Zr3Nb3N4O6 (Amm2)

Zr3Nb3N4O6 was built from Zr3Ti3N4O6 (Amm2; itself made from Ti3N2O3 by substitution) by replacing Ti by Nb.

We optimised the atoms and lattice with plane-wave r2SCAN in VASP, keeping the symmetry. For comparison we relaxed it with the machine-learned potential MACE-MPA-0.

Computing times, on virtual CPUs of a shared Intel Xeon server
Method | k-points | One run
r2SCAN (VASP) | 3×9×9 | not given
TM (VASP) | 3×9×9 | not given
MACE-MPA-0 | n/a | under 1 s on 1 CPU
PBEsol+DMFT (w2dynamics) | 10×10×4 | 31 min on 8 CPUs
One run is the wall time to compute the 16-atom cell from scratch, at fixed geometry with those k-points, plus any analysis of its bands, orbitals and charges, which differs between methods. DMFT's k-points and times are for primitive cells, which can have fewer atoms, and one run covers its bands and all the iterations of its loop.

The density of states is a broadened average over interpolated bands, and can be 20% or more from the value at the Fermi level itself.

The crystal is orthorhombic, Amm2 (No. 38), with a = 10.521 Å, b = 4.017 Å, c = 10.318 Å. Its sites are N 4c (0.3438, 0, 0.3197), 4c (0.1728, 0, 0.6967); O 2a (0, 0, 0.2479), 4c (0.3748, 0, 0.0420), 4c (0.1421, 0, 0.9527), 2b (1/2, 0, 0.7332); Nb 2b (1/2, 0, 0.1902), 4c (0.3061, 0, 0.8532); Zr 4c (0.2050, 0, 0.1483), 2a (0, 0, 0.8035).

Property | r2SCAN | MACE-MPA-0
Formation energy (eV/atom) | −2.429 | −2.253
Volume per atom (Å³) | 13.63 | 14.00
Bulk modulus (GPa) | n/a | 162
Density of states within 0.4 eV of E_F (states/eV per atom) | 0.35 | n/a

It has no band gap in r2SCAN, and the states at the Fermi level are mainly Nb d. Dynamical mean-field theory (PBEsol+DMFT in w2dynamics; U = 3.1 eV and J = 0.48 eV on Nb d; a static U of 6 eV on N p and 8 eV on O p) describes the paramagnet at 600 K. Such results depend on U and J, and some true Mott insulators stay metals. The paramagnet is a Fermi liquid. It has a mass enhancement of 1.2 and no large unscreened d moment.

At 0 K, MACE-MPA-0 finds no imaginary vibration in a supercell of 64 atoms.